Relaxed structures: Ti3Sn

In Ti3Sn, every Ti atom was replaced by Sc, Zr or Hf. Each began in the structure of Ti3Sn, and the atoms and the lattice relaxed within its symmetry.

Ti3Sn (P63/mmc), relaxed in vdW-DF3-opt1 (Quantum ESPRESSO):
{"group": "P6_3/mmc", "cell": {"a": 5.842, "c": 4.709}, "sites": [["Sn", "2c", "1/3", "2/3", 0.25], ["Ti", "6h", 0.1637, 0.3274, 0.75]]}

Sc3Sn (P63/mmc), relaxed in r2SCAN (our DFT code):
{"group": "P6_3/mmc", "cell": {"a": 6.417, "c": 5.113}, "sites": [["Sc", "6h", 0.169, 0.3381, 0.75], ["Sn", "2c", "1/3", "2/3", 0.25]]}

Sc3Sn (P63/mmc), relaxed in PBEsol (our DFT code):
{"group": "P6_3/mmc", "cell": {"a": 6.338, "c": 5.06}, "sites": [["Sc", "6h", 0.1688, 0.3377, 0.75], ["Sn", "2c", "1/3", "2/3", 0.25]]}

Sc3Sn (P63/mmc), relaxed in vdW-DF3-opt1 (Quantum ESPRESSO):
{"group": "P6_3/mmc", "cell": {"a": 6.327, "c": 5.063}, "sites": [["Sc", "6h", 0.1686, 0.3371, 0.75], ["Sn", "2c", "1/3", "2/3", 0.25]]}

Sc3Sn (P63/mmc), relaxed in r2SCAN+SOC (our DFT code):
{"group": "P6_3/mmc", "cell": {"a": 6.416, "c": 5.112}, "sites": [["Sc", "6h", 0.169, 0.3381, 0.75], ["Sn", "2c", "1/3", "2/3", 0.25]]}

Sc3Sn (P63/mmc), relaxed in HSE06 (our DFT code):
{"group": "P6_3/mmc", "cell": {"a": 6.434, "c": 5.1}, "sites": [["Sc", "6h", 0.1688, 0.3375, 0.75], ["Sn", "2c", "1/3", "2/3", 0.25]]}

Zr3Sn (P63/mmc), relaxed in vdW-DF3-opt1 (Quantum ESPRESSO):
{"group": "P6_3/mmc", "cell": {"a": 6.23, "c": 5.149}, "sites": [["Sn", "2c", "1/3", "2/3", 0.25], ["Zr", "6h", 0.1674, 0.3348, 0.75]]}

Zr3Sn (P63/mmc), relaxed in r2SCAN+SOC (our DFT code):
{"group": "P6_3/mmc", "cell": {"a": 6.313, "c": 5.171}, "sites": [["Sn", "2c", "1/3", "2/3", 0.25], ["Zr", "6h", 0.1681, 0.3361, 0.75]]}

Hf3Sn (P63/mmc), unstable to distortion according to a learned potential, relaxed in optB88-vdW (VASP):
{"group": "P6_3/mmc", "cell": {"a": 6.245, "c": 5.098}, "sites": [["Hf", "6h", 0.1656, 0.3311, 0.75], ["Sn", "2c", "1/3", "2/3", 0.25]]}

Hf3Sn (P63/mmc), unstable to distortion according to a learned potential, relaxed in vdW-DF3-opt1 (Quantum ESPRESSO):
{"group": "P6_3/mmc", "cell": {"a": 6.191, "c": 5.053}, "sites": [["Hf", "6h", 0.1658, 0.3316, 0.75], ["Sn", "2c", "1/3", "2/3", 0.25]]}

Hf3Sn (P63/mmc), unstable to distortion according to a learned potential, relaxed in r2SCAN+SOC (our DFT code):
{"group": "P6_3/mmc", "cell": {"a": 6.242, "c": 5.078}, "sites": [["Hf", "6h", 0.1665, 0.333, 0.75], ["Sn", "2c", "1/3", "2/3", 0.25]]}

Sc3Sn (P63/mmc), held on the lattice of Ti3Sn, relaxed in r2SCAN (our DFT code):
{"group": "P6_3/mmc", "cell": {"a": 5.889, "c": 4.75}, "sites": [["Sc", "6h", 0.1694, 0.3389, 0.75], ["Sn", "2c", "1/3", "2/3", 0.25]]}

Sc3Sn (P63/mmc), held on the lattice of Ti3Sn, relaxed in PBEsol (our DFT code):
{"group": "P6_3/mmc", "cell": {"a": 5.839, "c": 4.702}, "sites": [["Sc", "6h", 0.1692, 0.3383, 0.75], ["Sn", "2c", "1/3", "2/3", 0.25]]}

Sc3Sn (P63/mmc), held on the lattice of Ti3Sn, relaxed in vdW-DF3-opt1 (Quantum ESPRESSO):
{"group": "P6_3/mmc", "cell": {"a": 5.842, "c": 4.709}, "sites": [["Sc", "6h", 0.169, 0.338, 0.75], ["Sn", "2c", "1/3", "2/3", 0.25]]}

Sc3Sn (P63/mmc), held on the lattice of Ti3Sn, relaxed in r2SCAN+SOC (our DFT code):
{"group": "P6_3/mmc", "cell": {"a": 5.888, "c": 4.75}, "sites": [["Sc", "6h", 0.1694, 0.3389, 0.75], ["Sn", "2c", "1/3", "2/3", 0.25]]}

Sc3Sn (P63/mmc), held on the lattice of Ti3Sn, relaxed in HSE06 (our DFT code):
{"group": "P6_3/mmc", "cell": {"a": 5.862, "c": 4.738}, "sites": [["Sc", "6h", 0.1692, 0.3385, 0.75], ["Sn", "2c", "1/3", "2/3", 0.25]]}
